Relaxed structures: Ca3Ga2O6

In Ca3Ga2O6, every Ga atom was replaced by Sc or In. Each began in the structure of Ca3Ga2O6, and the atoms and the lattice relaxed within its symmetry.

Ca3Ga2O6 (I4/mmm), relaxed in PBEsol (VASP):
{"group": "I4/mmm", "cell": {"a": 3.768, "c": 18.911}, "sites": [["Ca", "2a", 0, 0, 0], ["Ca", "4e", 0, 0, 0.1821], ["Ga", "4e", 0, 0, 0.3975], ["O", "4e", 0, 0, 0.2993], ["O", "8g", 0, 0.5, 0.0815]]}

Ca3Ga2O6 (I4/mmm), relaxed in vdW-DF3-opt1 (Quantum ESPRESSO):
{"group": "I4/mmm", "cell": {"a": 3.772, "c": 18.867}, "sites": [["Ca", "2a", 0, 0, 0], ["Ca", "4e", 0, 0, 0.1818], ["Ga", "4e", 0, 0, 0.3977], ["O", "4e", 0, 0, 0.2991], ["O", "8g", 0, 0.5, 0.0812]]}

Ca3Ga2O6 (I4/mmm), relaxed in LAK (VASP):
{"group": "I4/mmm", "cell": {"a": 3.797, "c": 19.15}, "sites": [["Ca", "2a", 0, 0, 0], ["Ca", "4e", 0, 0, 0.1825], ["Ga", "4e", 0, 0, 0.3978], ["O", "4e", 0, 0, 0.3], ["O", "8g", 0, 0.5, 0.0817]]}

Ca3Ga2O6 (I4/mmm), relaxed in LDA (SIESTA):
{"group": "I4/mmm", "cell": {"a": 3.738, "c": 18.664}, "sites": [["Ca", "2a", 0, 0, 0], ["Ca", "4e", 0, 0, 0.1817], ["Ga", "4e", 0, 0, 0.398], ["O", "4e", 0, 0, 0.299], ["O", "8g", 0, 0.5, 0.0809]]}

Ca3Sc2O6 (I4/mmm), unstable to distortion according to a learned potential, relaxed in PBEsol (VASP):
{"group": "I4/mmm", "cell": {"a": 3.977, "c": 18.873}, "sites": [["Ca", "2a", 0, 0, 0], ["Ca", "4e", 0, 0, 0.1812], ["O", "4e", 0, 0, 0.2967], ["O", "8g", 0, 0.5, 0.0799], ["Sc", "4e", 0, 0, 0.3994]]}

Ca3Sc2O6 (I4/mmm), unstable to distortion according to a learned potential, relaxed in r2SCAN (VASP):
{"group": "I4/mmm", "cell": {"a": 3.998, "c": 19.019}, "sites": [["Ca", "2a", 0, 0, 0], ["Ca", "4e", 0, 0, 0.1813], ["O", "4e", 0, 0, 0.297], ["O", "8g", 0, 0.5, 0.0801], ["Sc", "4e", 0, 0, 0.3994]]}

Ca3Sc2O6 (I4/mmm), unstable to distortion according to a learned potential, relaxed in vdW-DF3-opt1 (Quantum ESPRESSO):
{"group": "I4/mmm", "cell": {"a": 3.971, "c": 18.838}, "sites": [["Ca", "2a", 0, 0, 0], ["Ca", "4e", 0, 0, 0.181], ["O", "4e", 0, 0, 0.2966], ["O", "8g", 0, 0.5, 0.0798], ["Sc", "4e", 0, 0, 0.3996]]}

Ca3Sc2O6 (I4/mmm), unstable to distortion according to a learned potential, relaxed in LDA (SIESTA):
{"group": "I4/mmm", "cell": {"a": 3.929, "c": 18.648}, "sites": [["Ca", "2a", 0, 0, 0], ["Ca", "4e", 0, 0, 0.1808], ["O", "4e", 0, 0, 0.2967], ["O", "8g", 0, 0.5, 0.0795], ["Sc", "4e", 0, 0, 0.3997]]}

Ca3In2O6 (I4/mmm), unstable to distortion according to a learned potential, relaxed in vdW-DF3-opt1 (Quantum ESPRESSO):
{"group": "I4/mmm", "cell": {"a": 4.048, "c": 19.236}, "sites": [["Ca", "2a", 0, 0, 0], ["Ca", "4e", 0, 0, 0.1834], ["In", "4e", 0, 0, 0.4009], ["O", "4e", 0, 0, 0.2942], ["O", "8g", 0, 0.5, 0.0774]]}

Ca3In2O6 (I4/mmm), unstable to distortion according to a learned potential, relaxed in LAK (VASP):
{"group": "I4/mmm", "cell": {"a": 4.094, "c": 19.571}, "sites": [["Ca", "2a", 0, 0, 0], ["Ca", "4e", 0, 0, 0.1839], ["In", "4e", 0, 0, 0.4006], ["O", "4e", 0, 0, 0.2948], ["O", "8g", 0, 0.5, 0.0779]]}

Ca3In2O6 (I4/mmm), unstable to distortion according to a learned potential, relaxed in LDA (SIESTA):
{"group": "I4/mmm", "cell": {"a": 4.021, "c": 19.06}, "sites": [["Ca", "2a", 0, 0, 0], ["Ca", "4e", 0, 0, 0.1829], ["In", "4e", 0, 0, 0.4008], ["O", "4e", 0, 0, 0.2936], ["O", "8g", 0, 0.5, 0.0767]]}

Ca3Sc2O6 (I4/mmm), held on the lattice of Ca3Ga2O6, relaxed in HSE06 (VASP):
{"group": "I4/mmm", "cell": {"a": 3.769, "c": 19.032}, "sites": [["Ca", "2a", 0, 0, 0], ["Ca", "4e", 0, 0, 0.1829], ["O", "4e", 0, 0, 0.2965], ["O", "8g", 0, 0.5, 0.0769], ["Sc", "4e", 0, 0, 0.3989]]}

Ca3Sc2O6 (I4/mmm), held on the lattice of Ca3Ga2O6, relaxed in PBEsol (VASP):
{"group": "I4/mmm", "cell": {"a": 3.768, "c": 18.911}, "sites": [["Ca", "2a", 0, 0, 0], ["Ca", "4e", 0, 0, 0.1824], ["O", "4e", 0, 0, 0.2961], ["O", "8g", 0, 0.5, 0.0764], ["Sc", "4e", 0, 0, 0.3989]]}

Ca3Sc2O6 (I4/mmm), held on the lattice of Ca3Ga2O6, relaxed in r2SCAN (VASP):
{"group": "I4/mmm", "cell": {"a": 3.775, "c": 19.035}, "sites": [["Ca", "2a", 0, 0, 0], ["Ca", "4e", 0, 0, 0.1824], ["O", "4e", 0, 0, 0.2963], ["O", "8g", 0, 0.5, 0.0766], ["Sc", "4e", 0, 0, 0.3989]]}

Ca3Sc2O6 (I4/mmm), held on the lattice of Ca3Ga2O6, relaxed in vdW-DF3-opt1 (Quantum ESPRESSO):
{"group": "I4/mmm", "cell": {"a": 3.772, "c": 18.865}, "sites": [["Ca", "2a", 0, 0, 0], ["Ca", "4e", 0, 0, 0.182], ["O", "4e", 0, 0, 0.296], ["O", "8g", 0, 0.5, 0.0765], ["Sc", "4e", 0, 0, 0.399]]}

Ca3Sc2O6 (I4/mmm), held on the lattice of Ca3Ga2O6, relaxed in LDA (SIESTA):
{"group": "I4/mmm", "cell": {"a": 3.739, "c": 18.665}, "sites": [["Ca", "2a", 0, 0, 0], ["Ca", "4e", 0, 0, 0.1818], ["O", "4e", 0, 0, 0.296], ["O", "8g", 0, 0.5, 0.0763], ["Sc", "4e", 0, 0, 0.3991]]}
